Relaxed structures: ZrSiO4

In ZrSiO4, every Zr atom was replaced by Sn or Hf. Each began in the structure of ZrSiO4, and the atoms and the lattice relaxed within its symmetry.

SnSiO4 (I41/amd), relaxed in PBEsol (Quantum ESPRESSO):
{"group": "I4_1/amd", "origin": 2, "cell": {"a": 6.495, "c": 6.08}, "sites": [["O", "16h", 0, 0.0642, 0.6929], ["Si", "4a", 0, 0.25, 0.875], ["Sn", "4b", 0, 0.25, 0.375]]}
